Relaxed structures: CdHgTe2

In CdHgTe2, every Te atom was replaced by S or Se. Each began in the structure of CdHgTe2, and the atoms and the lattice relaxed within its symmetry.

CdHgTe2 (R3m), relaxed in GAM (VASP):
{"group": "R3m", "cell": {"a": 4.8, "c": 46.963}, "sites": [["Cd", "3a", 0, 0, 0.1251], ["Cd", "3a", 0, 0, 0.8747], ["Hg", "3a", 0, 0, 0.3752], ["Hg", "3a", 0, 0, 0.6248], ["Te", "3a", 0, 0, 0.1876], ["Te", "3a", 0, 0, 0.438], ["Te", "3a", 0, 0, 0.6874], ["Te", "3a", 0, 0, 0.9371]]}

CdHgTe2 (R3m), relaxed in PBEsol+D3(BJ) (SIESTA):
{"group": "R3m", "cell": {"a": 4.562, "c": 44.565}, "sites": [["Cd", "3a", 0, 0, 0.1253], ["Cd", "3a", 0, 0, 0.8747], ["Hg", "3a", 0, 0, 0.3755], ["Hg", "3a", 0, 0, 0.6248], ["Te", "3a", 0, 0, 0.0627], ["Te", "3a", 0, 0, 0.3127], ["Te", "3a", 0, 0, 0.5621], ["Te", "3a", 0, 0, 0.8122]]}

CdHgS2 (R3m), relaxed in r2SCAN (our DFT code):
{"group": "R3m", "cell": {"a": 4.177, "c": 40.85}, "sites": [["Cd", "3a", 0, 0, 0.1255], ["Cd", "3a", 0, 0, 0.8749], ["Hg", "3a", 0, 0, 0.3753], ["Hg", "3a", 0, 0, 0.6246], ["S", "3a", 0, 0, 0.0632], ["S", "3a", 0, 0, 0.3125], ["S", "3a", 0, 0, 0.5617], ["S", "3a", 0, 0, 0.8124]]}

CdHgS2 (R3m), relaxed in GAM (VASP):
{"group": "R3m", "cell": {"a": 4.271, "c": 41.812}, "sites": [["Cd", "3a", 0, 0, 0.1253], ["Cd", "3a", 0, 0, 0.8743], ["Hg", "3a", 0, 0, 0.3757], ["Hg", "3a", 0, 0, 0.6246], ["S", "3a", 0, 0, 0.1875], ["S", "3a", 0, 0, 0.4386], ["S", "3a", 0, 0, 0.6874], ["S", "3a", 0, 0, 0.9365]]}

CdHgS2 (R3m), relaxed in HISS (our DFT code):
{"group": "R3m", "cell": {"a": 4.149, "c": 40.608}, "sites": [["Cd", "3a", 0, 0, 0.1253], ["Cd", "3a", 0, 0, 0.875], ["Hg", "3a", 0, 0, 0.3752], ["Hg", "3a", 0, 0, 0.6247], ["S", "3a", 0, 0, 0.0628], ["S", "3a", 0, 0, 0.3125], ["S", "3a", 0, 0, 0.562], ["S", "3a", 0, 0, 0.8125]]}

CdHgS2 (R3m), relaxed in PBEsol+D3(BJ) (SIESTA):
{"group": "R3m", "cell": {"a": 4.119, "c": 40.195}, "sites": [["Cd", "3a", 0, 0, 0.1252], ["Cd", "3a", 0, 0, 0.8744], ["Hg", "3a", 0, 0, 0.3755], ["Hg", "3a", 0, 0, 0.6244], ["S", "3a", 0, 0, 0.1877], ["S", "3a", 0, 0, 0.4386], ["S", "3a", 0, 0, 0.6874], ["S", "3a", 0, 0, 0.9368]]}

CdHgSe2 (R3m), relaxed in r2SCAN (our DFT code):
{"group": "R3m", "cell": {"a": 4.357, "c": 42.617}, "sites": [["Cd", "3a", 0, 0, 0.1255], ["Cd", "3a", 0, 0, 0.8749], ["Hg", "3a", 0, 0, 0.3753], ["Hg", "3a", 0, 0, 0.6246], ["Se", "3a", 0, 0, 0.0631], ["Se", "3a", 0, 0, 0.3125], ["Se", "3a", 0, 0, 0.5617], ["Se", "3a", 0, 0, 0.8124]]}

CdHgSe2 (R3m), relaxed in GAM (VASP):
{"group": "R3m", "cell": {"a": 4.499, "c": 44.031}, "sites": [["Cd", "3a", 0, 0, 0.1257], ["Cd", "3a", 0, 0, 0.8746], ["Hg", "3a", 0, 0, 0.3754], ["Hg", "3a", 0, 0, 0.6244], ["Se", "3a", 0, 0, 0.0634], ["Se", "3a", 0, 0, 0.3126], ["Se", "3a", 0, 0, 0.5614], ["Se", "3a", 0, 0, 0.8124]]}

CdHgSe2 (R3m), relaxed in HISS (our DFT code):
{"group": "R3m", "cell": {"a": 4.328, "c": 42.367}, "sites": [["Cd", "3a", 0, 0, 0.125], ["Cd", "3a", 0, 0, 0.8747], ["Hg", "3a", 0, 0, 0.3752], ["Hg", "3a", 0, 0, 0.6249], ["Se", "3a", 0, 0, 0.1875], ["Se", "3a", 0, 0, 0.4379], ["Se", "3a", 0, 0, 0.6875], ["Se", "3a", 0, 0, 0.9372]]}

CdHgSe2 (R3m), relaxed in PBEsol+D3(BJ) (SIESTA):
{"group": "R3m", "cell": {"a": 4.304, "c": 41.915}, "sites": [["Cd", "3a", 0, 0, 0.1256], ["Cd", "3a", 0, 0, 0.8747], ["Hg", "3a", 0, 0, 0.3758], ["Hg", "3a", 0, 0, 0.6245], ["Se", "3a", 0, 0, 0.0631], ["Se", "3a", 0, 0, 0.3126], ["Se", "3a", 0, 0, 0.5614], ["Se", "3a", 0, 0, 0.8122]]}
